Relaxed structures: Li8CoO6

In Li8CoO6, every O atom was replaced by S or Se. Each began in the structure of Li8CoO6, and the atoms and the lattice relaxed within its symmetry.

Li8CoO6 (P63cm), spin-polarized, relaxed in PBE (VASP):
{"group": "P6_3cm", "cell": {"a": 5.53, "c": 10.843}, "sites": [["Co", "2a", 0, 0, 0.4958], ["Li", "4b", "1/3", "2/3", 0.4073], ["Li", "6c", 0, 0.3131, 0.2679], ["Li", "6c", 0, 0.3888, 0.6272], ["O", "2a", 0, 0, 0.1672], ["O", "4b", "1/3", "2/3", 0.2163], ["O", "6c", 0, 0.313, 0.4489]]}
